Monoclinic CrPtS4 from first principles

CrPtS4 was built from CrPtTe4 (P2/m; itself made from PtTe2 by substitution) by replacing Te by S.

Method
Structure relaxed by rev-vdW-DF2 in the program VASP.

Computing times, on virtual CPUs of a shared server
Method | k-points | One run
rev-vdW-DF2 (VASP) | 8×11×6 | 2 min on 6 CPUs
r2SCAN (VASP) | 8×11×6 | 3.8 min on 8 CPUs
One run is the wall time to compute the 6-atom cell from scratch, at fixed geometry with those k-points, plus any analysis of its bands, orbitals and charges, which differs between methods.

A machine-learned potential finds that this structure, once disturbed, distorts and gains at least 7 meV per atom. The density of states is a broadened average over interpolated bands, and can be 20% or more from the value at the Fermi level itself. The formation energy's elemental references include the S8 molecule. The spins were started parallel, and another order may lie lower.

Structure
The crystal is monoclinic, P2/m (No. 10), with a = 5.002 Å, b = 3.498 Å, c = 5.992 Å, β = 90.3°. Its sites are Cr 1b (0, 1/2, 0); S 2n (0.256, 1/2, 0.670), 2m (0.257, 0, 0.161); Pt 1c (0, 0, 1/2).

Properties
Formation energy (eV/atom): rev-vdW-DF2 gives −0.543
Spin moment per atom (μB): rev-vdW-DF2 gives 0.40
Volume per atom (Å³): rev-vdW-DF2 gives 17.47
Density of states at E_F (states/eV per atom): rev-vdW-DF2 gives 0.44

It has no band gap in rev-vdW-DF2, and the states at the Fermi level are mainly S p and Cr d.